Relaxed structures from a DFT study of Sr on Ge's site in Ge (Fd-3m)

They can include metastable forms and reference structures, such as a clean host or a free molecule. Learned potentials proposed many of the starting structures, and made any amorphous part.

A periodic cell (Ge53Sr, charge -2), relaxed in DD-RSH-CAM:
54
Lattice="8.5147 -8.5147 0 8.5147 0 8.5147 0 -8.5147 8.5147" pbc="T T T"
Sr 9.728 -8.566 1.608
Ge 7.899 -6.393 1.908
Ge 4.982 -3.561 2.096
Ge 3.1 -1.675 3.149
Ge 6.446 -7.689 3.479
Ge 3.574 -4.973 3.589
Ge 9.208 -10.759 3.717
Ge 7.789 -9.167 4.938
Ge 10.584 -6.325 4.935
Ge 4.97 -6.431 4.976
Ge 7.836 -3.517 4.957
Ge 5.012 -0.675 5.034
Ge 2.121 -3.68 5.127
Ge 12.092 -10.657 6.444
Ge 6.374 -10.602 6.365
Ge 9.232 -7.787 6.4
Ge 3.474 -7.722 6.43
Ge 6.381 -4.942 6.373
Ge 9.202 -13.586 6.508
Ge 7.787 -12.04 7.779
Ge 4.931 -9.19 7.77
Ge 10.657 -9.213 7.818
Ge 7.793 -6.366 7.806
Ge 13.476 -6.342 7.767
Ge 10.604 -3.505 7.75
Ge 7.993 -0.436 7.831
Ge 4.991 -3.559 7.871
Ge 1.854 -6.636 7.973
Ge 11.964 -13.555 9.1
Ge 14.998 -10.524 9.085
Ge 6.39 -13.473 9.217
Ge 3.533 -10.645 9.202
Ge 9.222 -10.643 9.229
Ge 6.368 -7.806 9.232
Ge 12.089 -7.776 9.224
Ge 9.24 -4.943 9.227
Ge 10.659 -12.09 10.609
Ge 7.802 -9.222 10.646
Ge 13.56 -9.193 10.6
Ge 4.914 -6.365 10.601
Ge 10.662 -6.367 10.646
Ge 7.81 -3.478 10.597
Ge 9.144 -13.47 12.007
Ge 14.894 -13.452 12.013
Ge 12.075 -10.605 11.99
Ge 12.075 -16.273 12.133
Ge 6.38 -10.639 12.084
Ge 9.233 -7.795 12.069
Ge 13.476 -12.026 13.431
Ge 7.79 -6.351 13.447
Ge 10.674 -9.22 13.471
Ge 14.933 -16.287 14.933
Ge 12.039 -13.442 14.867
Ge 9.16 -10.564 14.902

A periodic cell (Ge53Sr, charge -2), relaxed in HSE06:
54
Lattice="8.5147 -8.5147 0 8.5147 0 8.5147 0 -8.5147 8.5147" pbc="T T T"
Ge 2.068 -0.701 1.927
Ge 4.948 -3.536 2.098
Ge 6.838 -5.426 3.142
Ge 9.308 -10.652 3.493
Ge 6.354 -7.849 3.622
Ge 3.543 -4.972 3.568
Ge 7.859 -9.277 4.932
Ge 10.672 -6.441 4.948
Ge 4.913 -6.417 5.038
Ge 2.1 -3.573 4.96
Ge 4.968 -0.678 4.971
Ge 7.821 -3.428 5.118
Ge 9.286 -13.552 6.385
Ge 6.408 -10.677 6.353
Ge 12.071 -10.667 6.376
Ge 3.514 -7.838 6.414
Ge 9.221 -7.822 6.397
Ge 6.361 -4.955 6.44
Ge 7.835 -12.104 7.758
Ge 4.97 -9.269 7.77
Ge 10.654 -9.245 7.804
Ge 1.959 -6.64 7.828
Ge 7.795 -6.4 7.817
Ge 13.51 -6.423 7.764
Ge 10.659 -3.57 7.778
Ge 4.945 -3.541 7.865
Ge 8.05 -0.473 7.946
Ge 11.976 -13.588 9.1
Ge 14.991 -10.578 9.107
Ge 6.382 -13.484 9.2
Ge 3.543 -10.663 9.216
Ge 9.211 -10.667 9.227
Ge 6.359 -7.834 9.225
Ge 12.078 -7.805 9.229
Ge 9.226 -4.966 9.227
Sr 8.71 -15.596 10.109
Ge 10.638 -12.123 10.608
Ge 7.789 -9.244 10.646
Ge 13.53 -9.244 10.601
Ge 4.901 -6.41 10.606
Ge 10.642 -6.392 10.642
Ge 7.795 -3.519 10.611
Ge 12.023 -16.423 12.007
Ge 14.894 -13.51 11.996
Ge 12.071 -10.666 12.02
Ge 6.367 -10.646 12.102
Ge 9.216 -7.816 12.072
Ge 9.243 -13.383 12.229
Ge 13.489 -12.094 13.433
Ge 10.655 -9.26 13.452
Ge 7.777 -6.386 13.47
Ge 14.959 -16.392 14.929
Ge 12.079 -13.515 14.881
Ge 9.242 -10.548 15.017

A periodic cell (Ge53Sr, charge -2), relaxed in DD-RSH-CAM:
54
Lattice="8.5147 -8.5147 0 8.5147 0 8.5147 0 -8.5147 8.5147" pbc="T T T"
Ge 2.061 -0.7 1.901
Ge 4.948 -3.538 2.1
Ge 6.827 -5.408 3.162
Ge 9.311 -10.649 3.486
Ge 6.355 -7.845 3.621
Ge 3.541 -4.971 3.568
Ge 7.864 -9.274 4.928
Ge 10.667 -6.445 4.942
Ge 4.909 -6.412 5.041
Ge 2.098 -3.574 4.96
Ge 4.966 -0.674 4.971
Ge 7.812 -3.415 5.133
Ge 6.414 -10.681 6.346
Ge 9.286 -13.559 6.389
Ge 12.069 -10.667 6.375
Ge 3.516 -7.849 6.412
Ge 9.22 -7.822 6.399
Ge 6.358 -4.955 6.447
Ge 7.838 -12.105 7.759
Ge 4.98 -9.273 7.765
Ge 10.654 -9.245 7.805
Ge 1.945 -6.667 7.831
Ge 7.795 -6.4 7.818
Ge 13.512 -6.425 7.766
Ge 10.662 -3.58 7.773
Ge 4.94 -3.539 7.871
Ge 8.076 -0.453 7.961
Ge 11.965 -13.601 9.092
Ge 15 -10.568 9.099
Ge 6.389 -13.491 9.205
Ge 3.548 -10.669 9.205
Ge 9.21 -10.666 9.227
Ge 6.36 -7.836 9.225
Ge 12.077 -7.805 9.23
Ge 9.226 -4.967 9.228
Sr 8.712 -15.574 10.141
Ge 10.634 -12.129 10.604
Ge 7.789 -9.245 10.647
Ge 13.534 -9.242 10.597
Ge 4.896 -6.412 10.602
Ge 10.641 -6.393 10.643
Ge 7.794 -3.517 10.607
Ge 12.013 -16.428 11.997
Ge 14.891 -13.51 11.991
Ge 12.074 -10.671 12.012
Ge 6.363 -10.644 12.103
Ge 9.214 -7.815 12.073
Ge 9.241 -13.37 12.243
Ge 13.489 -12.095 13.43
Ge 10.657 -9.264 13.442
Ge 7.773 -6.385 13.468
Ge 14.966 -16.394 14.935
Ge 12.083 -13.523 14.874
Ge 9.252 -10.542 15.025

A periodic cell (Ge53Sr, charge -2), relaxed in r2SCAN:
54
Lattice="8.5147 -8.5147 0 8.5147 0 8.5147 0 -8.5147 8.5147" pbc="T T T"
Ge 2.066 -0.708 1.938
Ge 4.954 -3.543 2.1
Ge 6.844 -5.434 3.14
Ge 9.304 -10.655 3.498
Ge 6.363 -7.857 3.612
Ge 3.541 -4.971 3.568
Ge 7.858 -9.279 4.935
Ge 4.921 -6.417 5.027
Ge 10.667 -6.434 4.951
Ge 2.099 -3.574 4.961
Ge 4.968 -0.673 4.972
Ge 7.814 -3.426 5.119
Ge 9.285 -13.556 6.381
Ge 6.409 -10.676 6.357
Ge 12.067 -10.663 6.377
Ge 3.521 -7.835 6.406
Ge 9.218 -7.819 6.397
Ge 6.356 -4.953 6.443
Ge 7.836 -12.108 7.757
Ge 4.965 -9.271 7.773
Ge 10.65 -9.242 7.806
Ge 1.965 -6.638 7.818
Ge 7.792 -6.397 7.816
Ge 13.508 -6.419 7.767
Ge 10.66 -3.567 7.782
Ge 4.942 -3.538 7.869
Ge 8.049 -0.472 7.945
Ge 11.974 -13.586 9.102
Ge 14.99 -10.578 9.112
Ge 6.389 -13.491 9.2
Ge 3.543 -10.665 9.226
Ge 9.209 -10.667 9.224
Ge 6.361 -7.836 9.22
Ge 12.077 -7.805 9.229
Ge 9.229 -4.97 9.226
Sr 8.731 -15.586 10.105
Ge 10.634 -12.122 10.609
Ge 7.787 -9.244 10.644
Ge 13.526 -9.247 10.602
Ge 4.899 -6.416 10.602
Ge 10.644 -6.393 10.643
Ge 7.797 -3.525 10.61
Ge 12.016 -16.417 12.011
Ge 14.891 -13.514 11.993
Ge 12.07 -10.668 12.021
Ge 6.364 -10.64 12.101
Ge 9.217 -7.817 12.066
Ge 9.242 -13.378 12.232
Ge 13.491 -12.095 13.434
Ge 10.655 -9.259 13.451
Ge 7.778 -6.39 13.465
Ge 14.958 -16.386 14.932
Ge 12.078 -13.513 14.882
Ge 9.242 -10.549 15.017
